Relaxed structures: USbS

In USbS, one U atom in 8 was replaced by Ti, Ce or Pu. All runs used one cell of 24 atoms, in which the atoms and the lattice relaxed.

USbS (P4/nmm), spin-polarized, relaxed in LDA:
{"group": "P4/nmm", "origin": 2, "cell": {"a": 3.968, "c": 8.132}, "sites": [["S", "2c", 0.25, 0.25, 0.6385], ["Sb", "2a", 0.25, 0.75, 0], ["U", "2c", 0.25, 0.25, 0.3109]]}

USbS (P4/nmm), spin-polarized, relaxed in r2SCAN:
{"group": "P4/nmm", "origin": 2, "cell": {"a": 4.13, "c": 8.71}, "sites": [["S", "2c", 0.25, 0.25, 0.6277], ["Sb", "2a", 0.25, 0.75, 0], ["U", "2c", 0.25, 0.25, 0.302]]}

Ti substituting for U in USbS (P4/nmm), 1 in 8, spin-polarized, relaxed in PBEsol:
24
Lattice="0 7.9572 0 -8.1229 0 -0.001 4.0625 3.9786 8.1063" pbc="T T T"
Sb -0.077 7.956 0.039
Sb -6.126 1.916 0.117
Sb -6.126 6.038 0.117
U -6.167 3.977 2.523
U -2.1 3.977 2.518
U -2.038 7.956 2.517
Ti -5.284 7.956 2.593
S -4.013 2.024 2.92
S -0.135 2.071 2.922
S -4.013 5.93 2.92
S -0.135 5.883 2.922
S 2.022 7.956 4.948
S -2.09 3.977 5.2
S 1.993 3.977 5.173
S -2.047 7.956 5.188
U -4.084 5.966 5.582
U -0.068 5.95 5.574
U -4.084 9.945 5.582
U -0.068 9.961 5.574
Sb 0.035 3.977 8.085
Sb 2 6.017 8.056
Sb -4.048 7.956 8.089
Sb -0.079 7.956 8.084
Sb 2 9.895 8.056

Ti substituting for U in USbS (P4/nmm), 1 in 8, spin-polarized, relaxed in LDA:
24
Lattice="0 7.9114 0 -8.0458 0 -0.004 4.0269 3.9557 8.0344" pbc="T T T"
Sb -0.074 7.91 0.039
Sb -6.069 1.906 0.118
Sb -6.069 6.002 0.118
U -6.099 3.954 2.496
U -2.087 3.954 2.497
U -2.023 7.91 2.493
Ti -5.22 7.91 2.58
S -3.973 2.015 2.885
S -0.135 2.062 2.888
S -0.135 5.847 2.888
S -3.973 5.893 2.885
S 2.004 7.91 4.914
S 1.975 3.954 5.132
S -2.025 7.91 5.146
S -2.064 3.954 5.159
U -4.042 5.93 5.527
U -0.064 5.916 5.521
U -4.042 9.89 5.527
U -0.064 9.904 5.521
Sb 0.032 3.954 8.011
Sb 1.983 5.979 7.984
Sb -4.009 7.91 8.01
Sb -0.075 7.91 8.004
Sb 1.983 9.841 7.984

Pu substituting for U in USbS (P4/nmm), 1 in 8, spin-polarized, relaxed in PBEsol:
{"group": "I4mm", "cell": {"a": 8.007, "c": 16.456}, "sites": [["Pu", "2a", 0, 0, 0.1545], ["S", "2a", 0, 0, 0.3202], ["S", "2a", 0, 0, 0.8189], ["S", "4b", 0, 0.5, 0.3184], ["S", "8c", 0.2483, 0.2483, 0.6817], ["Sb", "8d", 0, 0.2502, 0.4999], ["Sb", "8d", 0, 0.2505, 0.9996], ["U", "2a", 0, 0, 0.6554], ["U", "4b", 0, 0.5, 0.1553], ["U", "8c", 0.2497, 0.2497, 0.3446]]}
